Relaxed structures: ScAgCr2O8

Hydrostatic pressure was applied to ScAgCr2O8. The atoms and the lattice relaxed at each pressure.

ScAgCr2O8 (I-4m2), at 2.5 GPa, relaxed in HSE06:
{"group": "I-4m2", "cell": {"a": 6.973, "c": 6.022}, "sites": [["Ag", "2a", 0, 0, 0], ["Cr", "2b", 0, 0, 0.5], ["Cr", "2c", 0, 0.5, 0.25], ["O", "8i", 0, 0.1956, 0.6483], ["O", "8i", 0, 0.3231, 0.0737], ["Sc", "2d", 0, 0.5, 0.75]]}

ScAgCr2O8 (I-4m2), at 2.5 GPa, relaxed in PBEsol:
{"group": "I-4m2", "cell": {"a": 6.884, "c": 6.03}, "sites": [["Ag", "2a", 0, 0, 0], ["Cr", "2b", 0, 0, 0.5], ["Cr", "2c", 0, 0.5, 0.25], ["O", "8i", 0, 0.1991, 0.6514], ["O", "8i", 0, 0.3182, 0.071], ["Sc", "2d", 0, 0.5, 0.75]]}

ScAgCr2O8 (I-4m2), at 2.5 GPa, relaxed in r2SCAN:
{"group": "I-4m2", "cell": {"a": 6.912, "c": 6.064}, "sites": [["Ag", "2a", 0, 0, 0], ["Cr", "2b", 0, 0, 0.5], ["Cr", "2c", 0, 0.5, 0.25], ["O", "8i", 0, 0.1976, 0.6511], ["O", "8i", 0, 0.3195, 0.0726], ["Sc", "2d", 0, 0.5, 0.75]]}

ScAgCr2O8 (I-4m2), at 5 GPa, relaxed in HSE06:
{"group": "I-4m2", "cell": {"a": 6.911, "c": 6.001}, "sites": [["Ag", "2a", 0, 0, 0], ["Cr", "2b", 0, 0, 0.5], ["Cr", "2c", 0, 0.5, 0.25], ["O", "8i", 0, 0.1968, 0.6487], ["O", "8i", 0, 0.3217, 0.0736], ["Sc", "2d", 0, 0.5, 0.75]]}

ScAgCr2O8 (I-4m2), at 5 GPa, relaxed in PBEsol:
{"group": "I-4m2", "cell": {"a": 6.833, "c": 6.006}, "sites": [["Ag", "2a", 0, 0, 0], ["Cr", "2b", 0, 0, 0.5], ["Cr", "2c", 0, 0.5, 0.25], ["O", "8i", 0, 0.2, 0.6519], ["O", "8i", 0, 0.3171, 0.0707], ["Sc", "2d", 0, 0.5, 0.75]]}

ScAgCr2O8 (I-4m2), at 5 GPa, relaxed in r2SCAN:
{"group": "I-4m2", "cell": {"a": 6.861, "c": 6.04}, "sites": [["Ag", "2a", 0, 0, 0], ["Cr", "2b", 0, 0, 0.5], ["Cr", "2c", 0, 0.5, 0.25], ["O", "8i", 0, 0.1984, 0.6516], ["O", "8i", 0, 0.3183, 0.0723], ["Sc", "2d", 0, 0.5, 0.75]]}

ScAgCr2O8 (I-4m2), at 7.5 GPa, relaxed in HSE06:
{"group": "I-4m2", "cell": {"a": 6.859, "c": 5.98}, "sites": [["Ag", "2a", 0, 0, 0], ["Cr", "2b", 0, 0, 0.5], ["Cr", "2c", 0, 0.5, 0.25], ["O", "8i", 0, 0.1978, 0.6492], ["O", "8i", 0, 0.3204, 0.0733], ["Sc", "2d", 0, 0.5, 0.75]]}

ScAgCr2O8 (I-4m2), at 7.5 GPa, relaxed in PBEsol:
{"group": "I-4m2", "cell": {"a": 6.788, "c": 5.983}, "sites": [["Ag", "2a", 0, 0, 0], ["Cr", "2b", 0, 0, 0.5], ["Cr", "2c", 0, 0.5, 0.25], ["O", "8i", 0, 0.2007, 0.6524], ["O", "8i", 0, 0.3161, 0.0702], ["Sc", "2d", 0, 0.5, 0.75]]}
